Monoclinic Ti3Sn5O16 from first principles

Ti3Sn5O16 was built from TiO2 (Pbcn) by replacing 62.5% of the Ti by Sn in an ordered pattern.

Structure relaxed by HSE06 in the program VASP. Also run on that structure: mBJ (VASP). Relaxed separately: r2SCAN (VASP) and the machine-learned potential SevenNet-0.

Computing times, on virtual CPUs of a shared Intel Xeon server
Method | k-points | One run
HSE06 (VASP) | 2×2×2 | 15 min on 16 CPUs
r2SCAN (VASP) | 4×4×4 | 2.8 min on 12 CPUs
mBJ (VASP) | 4×4×4 | 20 min on 4 CPUs
TASK (VASP) | 4×4×4 | 14 min on 8 CPUs
DSH (VASP) | 2×2×2 | 13 min on 16 CPUs
G0W0@r2SCAN (VASP) | 2×2×2 | 26 min on 16 CPUs
SevenNet-0 | n/a | under 1 s on 1 CPU
One run is the wall time to compute the 24-atom cell from scratch, at fixed geometry with those k-points, plus any analysis of its bands, orbitals and charges, which differs between methods. One run of DSH (VASP) leaves out the run for its permittivity. Semilocal runs correct the energies, forces and stresses of HSE06 (VASP) for a coarse k-mesh, and a single run's time leaves them out.

The HSE06 k-mesh is coarse, which can put its gap about 0.1 eV off.

The crystal is monoclinic, C2 (No. 5), with a = 9.329 Å, b = 11.352 Å, c = 6.893 Å, β = 132.4°. Its sites are O 4c (0.212, 0.4340, 0.161), 4c (0.221, 0.9271, 0.167), 4c (0.021, 0.3184, 0.319), 4c (0.017, 0.8207, 0.314), 4c (0.050, 0.5694, 0.318), 4c (0.052, 0.0722, 0.333), 4c (0.196, 0.6839, 0.155), 4c (0.203, 0.1851, 0.167); Sn 2b (0, 0.4587, 1/2), 2b (0, 0.9563, 1/2), 2a (0, 0.0414, 0), 4c (0.254, 0.2097, 0.508); Ti 4c (0.251, 0.7856, 0.007), 2a (0, 0.5309, 0). Ti has 6 O at 1.83 to 2.21 Å; Sn has 6 O at 2.01 to 2.15 Å.

Method | Band gap (eV) | Formation energy (eV/atom) | Volume per atom (Å³) | Bulk modulus (GPa)
HSE06 | 4.65 | −2.268 | 11.22 | n/a
r2SCAN | 3.44 | −2.425 | 11.33 | n/a
SevenNet-0 | n/a | −2.181 | 11.72 | 170
mBJ | 4.08 | n/a | n/a | n/a

In HSE06 the valence edge is mainly O p.

At 0 K, SevenNet-0 finds no imaginary vibration in a supercell of 48 atoms. Its HSE06 energy of mixing from TiO2 and SnO2 in the Pbcn structure is +16 meV/atom.